Computed properties of BaPbNa4Sn2Se8 (P-42m)

BaPbNa4Sn2Se8 was derived from BaAg2SnSe4 (I222) by replacing Ag by Na, then replacing 50% of the Ba by Pb in an ordered pattern.

How was it computed?
Structure relaxed by PBEsol in the program VASP. Also run on that structure: the hybrid HSE06@PBE (GPAW). Relaxed separately: the machine-learned potential MACE-MPA-0.

Computing times, on virtual CPUs of a shared server
Method | k-points | One run
PBEsol (VASP) | 3×3×3 | not given
r2SCAN (GPAW) | 3×3×3 | 49 min on 8 CPUs
HSE06@PBE (GPAW) | 2×2×2 | 5.7 min on 4 CPUs
MACE-MPA-0 | n/a | under 1 s on 1 CPU
One run is the wall time to compute the 16-atom cell from scratch, at fixed geometry with those k-points, plus any analysis of its bands, orbitals and charges, which differs between methods.

A machine-learned potential finds that this structure, once disturbed, distorts and gains at least 13 meV per atom. Spin-orbit coupling is left out of the properties listed below, though the crystal holds Pb.

Where are the atoms?
The crystal is tetragonal (P-42m). Its primitive cell in fractional coordinates:
a, b, c = 7.649, 7.649, 7.834 Å; α, β, γ = 90°, 90°, 90°
Se 0.8115 0.8115 0.3068
Se 0.3034 0.3034 0.8224
Se 0.8115 0.1885 0.6932
Se 0.3034 0.6966 0.1776
Se 0.6966 0.6966 0.8224
Se 0.1885 0.1885 0.3068
Se 0.6966 0.3034 0.1776
Se 0.1885 0.8115 0.6932
Na 0.5 0 0.2372
Na 0 0.5 0.7628
Na 0 0.5 0.2372
Na 0.5 0 0.7628
Sn 0 0 0.5
Sn 0.5 0.5 0
Pb 0 0 0
Ba 0.5 0.5 0.5

What does the calculation predict?
Property | PBEsol | HSE06@PBE | MACE-MPA-0
Band gap (eV) | 1.88 | 2.76 | n/a
Formation energy (eV/atom) | −0.866 | n/a | −0.899
Volume per atom (Å³) | 28.65 | n/a | 30.25
Harmonic-mean electron mass (m_e) | 0.536 | n/a | n/a

In PBEsol the gap is indirect; the valence edge is mainly Se p; the conduction edge is mainly Se p and Pb p.

What is known of its stability?
At 0 K, MACE-MPA-0 finds it unstable against strain.